Hexagonal Ti6MgS2 from first principles

This crystal was derived from Ti6CoS2 (P-62m) by replacing Co by Mg.

The geometry is from r2SCAN (VASP, 450 eV cutoff) under symmetry constraints. Single-point runs followed with LDA (VASP). Values from PBEsol (GPAW) and the machine-learned potential PET-OMat-S follow a separate relaxation.

Computing times, on virtual CPUs of a shared Intel Xeon server
Method | k-points | One run
r2SCAN (VASP) | 6×6×11 | not given
r2SCAN (GPAW) | 6×6×11 | 3.8 min on 8 CPUs
PBEsol (GPAW) | 6×6×11 | 3.8 min on 2 CPUs
LDA (VASP) | 6×6×11 | not given
rMS-RPBEl (VASP) | 6×6×11 | not given
MS2 (VASP) | 6×6×11 | not given
PET-OMat-S | n/a | under 1 s on 1 CPU
PBEsol+DMFT (w2dynamics) | 12×8×8 | not given
One run is the wall time to compute the 9-atom cell from scratch, at fixed geometry with those k-points, plus any analysis of its bands, orbitals and charges, which differs between methods. DMFT's k-points and times are for primitive cells, which can have fewer atoms, and one run covers its bands and all the iterations of its loop.

The formation energy's elemental references include the S8 molecule. The density of states is a broadened average over interpolated bands, and can be 20% or more from the value at the Fermi level itself.

The crystal is hexagonal (P-62m). Its primitive cell in fractional coordinates:
a, b, c = 6.755, 6.755, 3.557 Å; α, β, γ = 90°, 90°, 120°
S 0.3333 0.6667 0.5
S 0.6667 0.3333 0.5
Ti 0.4252 0 0
Ti 0.5748 0.5748 0
Ti 0 0.4252 0
Ti 0.7289 0 0.5
Ti 0.2711 0.2711 0.5
Ti 0 0.7289 0.5
Mg 0 0 0

Method | Formation energy (eV/atom) | Volume per atom (Å³) | Bulk modulus (GPa) | Density of states at E_F (states/eV per atom)
r2SCAN | −0.541 | 15.62 | n/a | 0.46
PBEsol | −0.537 | 15.14 | n/a | 0.60
PET-OMat-S | −0.449 | 15.77 | 117 | n/a
LDA | n/a | n/a | n/a | 0.64

It has no band gap in r2SCAN, and the states at the Fermi level are mainly Ti d. Dynamical mean-field theory (PBEsol+DMFT in w2dynamics; U = 3.7 eV and J = 0.57 eV on Ti d; a static U of 3 eV on S p) describes the paramagnet at 600 K. Such results depend on U and J, and some true Mott insulators stay metals. The paramagnet is a Fermi liquid. It has a mass enhancement of 1.2 and no large unscreened d moment.

At 0 K, PET-OMat-S finds no imaginary vibration in a supercell of 18 atoms.